Relaxed structures: Al3Sn

Superlattices of Al3Sn and Al3Au were built with (001) interfaces. Each has n planes of Sn and then n of Au, and n was varied. Each stands free: its atoms and lattice relaxed, so the two kinds of layer share one in-plane lattice. The two pure crystals are given unstrained, in the same structure.

Al6SnAu (P4/mmm), 1 + 1 superlattice, unstable to distortion according to a learned potential, relaxed in PBEsol (GPAW):
{"group": "P4/mmm", "cell": {"a": 4.14, "c": 8.209}, "sites": [["Al", "1b", 0, 0, 0.5], ["Al", "1c", 0.5, 0.5, 0], ["Al", "4i", 0, 0.5, 0.2323], ["Au", "1a", 0, 0, 0], ["Sn", "1d", 0.5, 0.5, 0.5]]}

Al6SnAu (P4/nmm), 2 + 2 superlattice, unstable to distortion according to a learned potential, relaxed in PBEsol (GPAW):
{"group": "P4/nmm", "origin": 2, "cell": {"a": 4.125, "c": 16.557}, "sites": [["Al", "2a", 0.25, 0.75, 0], ["Al", "2b", 0.25, 0.75, 0.5], ["Al", "2c", 0.25, 0.25, 0.1283], ["Al", "2c", 0.25, 0.25, 0.6186], ["Al", "4f", 0.25, 0.75, 0.2658], ["Au", "2c", 0.25, 0.25, 0.3834], ["Sn", "2c", 0.25, 0.25, 0.8661]]}

Al3Au (I4/mmm), unstable to distortion according to a learned potential, relaxed in r2SCAN (VASP):
{"group": "I4/mmm", "cell": {"a": 4.006, "c": 8.043}, "sites": [["Al", "2b", 0, 0, 0.5], ["Al", "4d", 0, 0.5, 0.25], ["Au", "2a", 0, 0, 0]]}
